Crystal record: Ta6Cd3Ag (Amm2)

Ta6Cd3Ag was built from Ta3Au2 (I4/mmm) by replacing 25% of the Au by Ag in an ordered pattern, then replacing Au by Cd.

Our DFT code relaxed the cell in r2SCAN, with our DFT code's soft PAW datasets, plane waves to 500 eV, Gaussian smearing of 0.1 eV. That geometry also served for the hybrid HSEsol+SOC (our DFT code). A copy was also relaxed with the hybrid HSE06 (our DFT code) and PBEsol (our DFT code).

Computing times, on virtual CPUs of a shared AMD EPYC server
Method | k-points | One run
r2SCAN (our DFT code) | 7×7×7 | 3.2 min on 1 CPU
PBEsol (our DFT code) | 7×7×7 | 1.7 min on 1 CPU
SCAN+rVV10 (VASP) | 7×7×7 | not given
r2SCAN+SOC (our DFT code) | 7×7×7 | 2.4 min on 4 CPUs
HSEsol+SOC (our DFT code) | 7×7×7 | 10 min on 16 CPUs
HSE06 (our DFT code) | 7×7×7 | 84 s on 12 CPUs
One run is the wall time to compute the 10-atom cell from scratch, at fixed geometry with those k-points, plus any analysis of its bands, orbitals and charges, which differs between methods.

HSE06 tends to make a metal's bands too wide and its moments too large, so a GGA is often nearer to measurement. HSEsol+SOC tends to make a metal's bands too wide and its moments too large, so a GGA is often nearer to measurement. HSEsol is HSE06's screened hybrid on PBEsol in place of PBE. The density of states is a broadened average over interpolated bands, and can be 20% or more from the value at the Fermi level itself.

The crystal is orthorhombic (Amm2). Its primitive cell in POSCAR format:
Ta6Cd3Ag
1.0
3.375 3.375 0
3.3748 -3.3748 0
-1.6875 -1.6875 -8.1962
Ta Ag Cd
6 1 3
Direct
0.9998 0 0.9997
0.4993 0.5 0.9986
0.5876 0 0.1752
0.0874 0.5 0.1749
0.9112 0.5 0.8224
0.4111 0 0.8221
0.8017 0 0.6034
0.2997 0.5 0.5994
0.7011 0.5 0.4021
0.2011 0 0.4023

Property | Method and value
Formation energy (eV/atom) | r2SCAN gives 0.169, HSE06 gives 0.147, PBEsol gives 0.150
Volume per atom (Å³) | r2SCAN gives 18.67, HSE06 gives 18.83, PBEsol gives 18.25
Bulk modulus (GPa) | PBEsol gives 140
Density of states at E_F (states/eV per atom) | r2SCAN gives 0.46, HSE06 gives 0.37, PBEsol gives 0.50, HSEsol+SOC gives 0.38
Shear modulus (GPa) | PBEsol gives 66
Debye temperature from elasticity (K) | PBEsol gives 274
Highest phonon at Γ (cm⁻¹) | r2SCAN gives 190, PBEsol gives 190

It has no band gap in r2SCAN, and the states at the Fermi level are mainly Ta d. It has none in HSEsol+SOC or HSE06 either.

At 0 K, r2SCAN finds no imaginary vibration at the zone centre. In r2SCAN it is unstable against its elements.